Ni3RhAl4 (Im-3m)

This crystal was built from RuAl (Pm-3m) by replacing 25% of the Ru by Rh in an ordered pattern, then replacing Ru by Ni.

Method
PBE: plane-wave DFT (VASP), gave the structure
PET-OMat-S: machine-learned potential, relaxed for itself
r2SCAN: meta-GGA DFT (VASP), relaxed for itself

Computing times, on virtual CPUs of a shared server
Method | k-points | One run
PBE (VASP) | 9×9×9 | 52 s on 1 CPU
r2SCAN (VASP) | 9×9×9 | 3 min on 1 CPU
PET-OMat-S | n/a | under 1 s on 1 CPU
One run is the wall time to compute the 8-atom cell from scratch, at fixed geometry with those k-points, plus any analysis of its bands, orbitals and charges, which differs between methods.

The density of states is a broadened average over interpolated bands, and can be 20% or more from the value at the Fermi level itself. The properties listed below are for a state with no moment on Ni.

Structure
The crystal is cubic (Im-3m). Its primitive cell in extended XYZ format, in Å:
8
Lattice="2.9293 2.9293 2.9293 -2.9293 2.9293 -2.9293 -2.9293 -2.9293 2.9293" pbc="T T T"
Al 0 0 0
Al -2.929 0 0
Al 0 0 2.929
Al 0 2.929 0
Rh 1.465 1.465 1.465
Ni -1.465 1.465 1.465
Ni -1.465 -1.465 1.465
Ni -1.465 1.465 -1.465

Stability
At 0 K, PBE finds no imaginary vibration at the zone centre.

Properties
Property | PBE | PET-OMat-S | r2SCAN
Formation energy (eV/atom) | −0.735 | −0.729 | −0.774
Volume per atom (Å³) | 12.57 | 12.50 | 12.21
Bulk modulus (GPa) | 167 | 164 | n/a
Density of states at E_F (states/eV per atom) | 0.55 | n/a | 0.53
Shear modulus (GPa) | 58 | 55 | n/a
Highest phonon at Γ (cm⁻¹) | 362 | 367 | n/a

It has no band gap in PBE, and the states at the Fermi level are mainly Ni d and Rh d.